Crystal record: ZrSnGe2O8 (C222)

ZrSnGe2O8 was built from SnGeO4 (I-4m2; itself made from SnO2 by substitution) by replacing 50% of the Sn by Zr in an ordered pattern.

How was it computed?
VASP relaxed the cell in PBEsol, with PBE PAW potentials (O, Ge_d, Zr_sv, Sn_d), a 520 eV cutoff, Gaussian smearing of 0.02 eV. That geometry also served for the hybrid HSE06@PBE (GPAW). A copy was also relaxed with the machine-learned potential MACE-MPA-0.

Computing times, on virtual CPUs of a shared Intel Xeon server
Method | k-points | One run
PBEsol (VASP) | 5×5×5 | not given
r2SCAN (GPAW) | 5×5×5 | 4.6 min on 6 CPUs
HSE06@PBE (GPAW) | 3×3×3 | 2.9 min on 4 CPUs
MACE-MPA-0 | n/a | under 1 s on 1 CPU
One run is the wall time to compute the 12-atom cell from scratch, at fixed geometry with those k-points, plus any analysis of its bands, orbitals and charges, which differs between methods.

Where are the atoms?
data_ZrSnGe2O8
_symmetry_space_group_name_H-M 'C222'
_symmetry_Int_Tables_number 21
_cell_length_a 5.449
_cell_length_b 9.981
_cell_length_c 5.448
_cell_angle_alpha 90
_cell_angle_beta 90
_cell_angle_gamma 90
loop_
_atom_site_label
_atom_site_fract_x
_atom_site_fract_y
_atom_site_fract_z
O1 0.2511 0.5621 0.2489
O2 0 0.2143 0.5
O3 0 0.2872 0
Ge1 0.25 0.75 0.2492
Zr1 0 0 0.5
Sn1 0 0.5 0

What does the calculation predict?
Property | PBEsol | HSE06@PBE | MACE-MPA-0
Band gap (eV) | 2.10 | 3.81 | n/a
Formation energy (eV/atom) | −2.094 | n/a | −2.111
Volume per atom (Å³) | 12.35 | n/a | 12.82
Mean static permittivity | 13.5 | n/a | n/a
Bulk modulus (GPa) | 170 | n/a | 152

In PBEsol the gap is nearly direct in this ordered cell; the valence edge is mainly O p; the conduction edge is mainly Ge s and O s.

What is known of its stability?
At 0 K, PBEsol finds no imaginary vibration at the zone centre. Its PBEsol energy of mixing from SnGeO4 and ZrGeO4 in the I-4m2 structure is +9 meV/atom.